Relaxed structures: MgV2Te4

In MgV2Te4, every Mg atom was replaced by Ni, Cu, Zn or Cd. Each began in the structure of MgV2Te4, and the atoms and the lattice relaxed within its symmetry.

MgV2Te4 (C2/m), spin-polarized, relaxed in vdW-DF2 (VASP):
{"group": "C2/m", "cell": {"a": 15.206, "b": 4.138, "c": 7.002, "beta": 115.59}, "sites": [["Mg", "2a", 0, 0, 0], ["Te", "4i", 0.1216, 0, 0.4668], ["Te", "4i", 0.1427, 0.5, 0.9842], ["V", "4i", 0.2467, 0.5, 0.7054]]}

MgV2Te4 (C2/m), spin-polarized, relaxed in HSE12 (our DFT code):
{"group": "C2/m", "cell": {"a": 14.868, "b": 4.005, "c": 6.662, "beta": 114.7}, "sites": [["Mg", "2a", 0, 0, 0], ["Te", "4i", 0.1217, 0, 0.4729], ["Te", "4i", 0.1437, 0.5, 0.9872], ["V", "4i", 0.2456, 0.5, 0.7046]]}

MgV2Te4 (C2/m), spin-polarized, relaxed in LDA (CP2K):
{"group": "C2/m", "cell": {"a": 14.544, "b": 3.935, "c": 6.624, "beta": 115.25}, "sites": [["Mg", "2a", 0, 0, 0], ["Te", "4i", 0.1198, 0, 0.4738], ["Te", "4i", 0.1475, 0.5, 0.9864], ["V", "4i", 0.2475, 0.5, 0.7032]]}

NiV2Te4 (C2/m), relaxed in PBEsol (our DFT code):
{"group": "C2/m", "cell": {"a": 13.724, "b": 3.545, "c": 6.478, "beta": 116.19}, "sites": [["Ni", "2a", 0, 0, 0], ["Te", "4i", 0.0992, 0, 0.4358], ["Te", "4i", 0.1408, 0.5, 0.9756], ["V", "4i", 0.2424, 0.5, 0.6808]]}

NiV2Te4 (C2/m), relaxed in HSE06 (our DFT code):
{"group": "C2/m", "cell": {"a": 13.864, "b": 3.576, "c": 6.542, "beta": 116.59}, "sites": [["Ni", "2a", 0, 0, 0], ["Te", "4i", 0.1012, 0, 0.4393], ["Te", "4i", 0.1413, 0.5, 0.9818], ["V", "4i", 0.2443, 0.5, 0.6756]]}

NiV2Te4 (C2/m), relaxed in HSE12 (our DFT code):
{"group": "C2/m", "cell": {"a": 13.866, "b": 3.551, "c": 6.547, "beta": 116.0}, "sites": [["Ni", "2a", 0, 0, 0], ["Te", "4i", 0.1015, 0, 0.4401], ["Te", "4i", 0.1409, 0.5, 0.9834], ["V", "4i", 0.2439, 0.5, 0.6727]]}

CuV2Te4 (C2/m), spin-polarized, relaxed in PBEsol (our DFT code):
{"group": "C2/m", "cell": {"a": 13.82, "b": 3.842, "c": 6.623, "beta": 118.45}, "sites": [["Cu", "2a", 0, 0, 0], ["Te", "4i", 0.1094, 0, 0.4526], ["Te", "4i", 0.1381, 0.5, 0.9687], ["V", "4i", 0.249, 0.5, 0.7072]]}

CuV2Te4 (C2/m), spin-polarized, relaxed in HSE06 (our DFT code):
{"group": "C2/m", "cell": {"a": 14.127, "b": 3.953, "c": 6.63, "beta": 117.31}, "sites": [["Cu", "2a", 0, 0, 0], ["Te", "4i", 0.1115, 0, 0.4532], ["Te", "4i", 0.1412, 0.5, 0.9768], ["V", "4i", 0.245, 0.5, 0.701]]}

CuV2Te4 (C2/m), spin-polarized, relaxed in HSE12 (our DFT code):
{"group": "C2/m", "cell": {"a": 14.349, "b": 3.984, "c": 6.658, "beta": 117.41}, "sites": [["Cu", "2a", 0, 0, 0], ["Te", "4i", 0.1175, 0, 0.7796], ["Te", "4i", 0.1348, 0.5, 0.3008], ["V", "4i", 0.2462, 0.5, 0.7705]]}

ZnV2Te4 (C2/m), spin-polarized, unstable to distortion according to a learned potential, relaxed in PBEsol (our DFT code):
{"group": "C2/m", "cell": {"a": 14.092, "b": 3.974, "c": 6.626, "beta": 117.97}, "sites": [["Te", "4i", 0.1134, 0, 0.7642], ["Te", "4i", 0.1426, 0.5, 0.3079], ["V", "4i", 0.2487, 0.5, 0.7927], ["Zn", "2a", 0, 0, 0]]}

ZnV2Te4 (C2/m), spin-polarized, unstable to distortion according to a learned potential, relaxed in HSE06 (our DFT code):
{"group": "C2/m", "cell": {"a": 14.529, "b": 4.004, "c": 6.643, "beta": 116.41}, "sites": [["Te", "4i", 0.1159, 0, 0.4626], ["Te", "4i", 0.1421, 0.5, 0.9823], ["V", "4i", 0.2458, 0.5, 0.7013], ["Zn", "2a", 0, 0, 0]]}

ZnV2Te4 (C2/m), spin-polarized, unstable to distortion according to a learned potential, relaxed in HSE12 (our DFT code):
{"group": "C2/m", "cell": {"a": 14.576, "b": 4.024, "c": 6.631, "beta": 116.6}, "sites": [["Te", "4i", 0.1168, 0, 0.4627], ["Te", "4i", 0.1411, 0.5, 0.9817], ["V", "4i", 0.2453, 0.5, 0.7034], ["Zn", "2a", 0, 0, 0]]}

CdV2Te4 (C2/m), spin-polarized, relaxed in PBEsol (our DFT code):
{"group": "C2/m", "cell": {"a": 14.714, "b": 3.978, "c": 6.641, "beta": 115.15}, "sites": [["Cd", "2a", 0, 0, 0], ["Te", "4i", 0.1207, 0, 0.4787], ["Te", "4i", 0.1508, 0.5, 0.9886], ["V", "4i", 0.2483, 0.5, 0.7014]]}

CdV2Te4 (C2/m), spin-polarized, relaxed in vdW-DF2 (VASP):
{"group": "C2/m", "cell": {"a": 15.573, "b": 4.173, "c": 7.027, "beta": 113.85}, "sites": [["Cd", "2a", 0, 0, 0], ["Te", "4i", 0.126, 0, 0.4788], ["Te", "4i", 0.1499, 0.5, 0.9916], ["V", "4i", 0.2464, 0.5, 0.7018]]}

CdV2Te4 (C2/m), spin-polarized, relaxed in HSE06 (our DFT code):
{"group": "C2/m", "cell": {"a": 15.098, "b": 4.023, "c": 6.673, "beta": 114.09}, "sites": [["Cd", "2a", 0, 0, 0], ["Te", "4i", 0.1234, 0, 0.4784], ["Te", "4i", 0.1489, 0.5, 0.9909], ["V", "4i", 0.2466, 0.5, 0.7009]]}

CdV2Te4 (C2/m), spin-polarized, relaxed in HSE12 (our DFT code):
{"group": "C2/m", "cell": {"a": 15.127, "b": 4.037, "c": 6.664, "beta": 114.29}, "sites": [["Cd", "2a", 0, 0, 0], ["Te", "4i", 0.124, 0, 0.4786], ["Te", "4i", 0.1477, 0.5, 0.9901], ["V", "4i", 0.2463, 0.5, 0.7028]]}

CdV2Te4 (C2/m), spin-polarized, relaxed in LDA (CP2K):
{"group": "C2/m", "cell": {"a": 14.632, "b": 3.962, "c": 6.641, "beta": 115.23}, "sites": [["Cd", "2a", 0, 0, 0], ["Te", "4i", 0.121, 0, 0.4782], ["Te", "4i", 0.1501, 0.5, 0.9873], ["V", "4i", 0.248, 0.5, 0.7018]]}

CdV2Te4 (C2/m), held on the lattice of MgV2Te4, spin-polarized, relaxed in r2SCAN (our DFT code):
{"group": "C2/m", "cell": {"a": 14.829, "b": 4.004, "c": 6.759, "beta": 115.26}, "sites": [["Cd", "2a", 0, 0, 0], ["Te", "4i", 0.121, 0, 0.4746], ["Te", "4i", 0.1479, 0.5, 0.9858], ["V", "4i", 0.2479, 0.5, 0.7031]]}

CdV2Te4 (C2/m), held on the lattice of MgV2Te4, spin-polarized, relaxed in PBEsol (our DFT code):
{"group": "C2/m", "cell": {"a": 14.557, "b": 3.947, "c": 6.637, "beta": 115.4}, "sites": [["Cd", "2a", 0, 0, 0], ["Te", "4i", 0.1194, 0, 0.4788], ["Te", "4i", 0.15, 0.5, 0.9861], ["V", "4i", 0.2489, 0.5, 0.7018]]}

CdV2Te4 (C2/m), held on the lattice of MgV2Te4, spin-polarized, relaxed in HSE06 (our DFT code):
{"group": "C2/m", "cell": {"a": 14.835, "b": 3.992, "c": 6.667, "beta": 114.64}, "sites": [["Cd", "2a", 0, 0, 0], ["Te", "4i", 0.1212, 0, 0.4779], ["Te", "4i", 0.1482, 0.5, 0.9879], ["V", "4i", 0.2473, 0.5, 0.7008]]}

CdV2Te4 (C2/m), held on the lattice of MgV2Te4, spin-polarized, relaxed in HSE12 (our DFT code):
{"group": "C2/m", "cell": {"a": 14.883, "b": 4.006, "c": 6.658, "beta": 114.77}, "sites": [["Cd", "2a", 0, 0, 0], ["Te", "4i", 0.1219, 0, 0.4782], ["Te", "4i", 0.1472, 0.5, 0.9873], ["V", "4i", 0.247, 0.5, 0.7023]]}
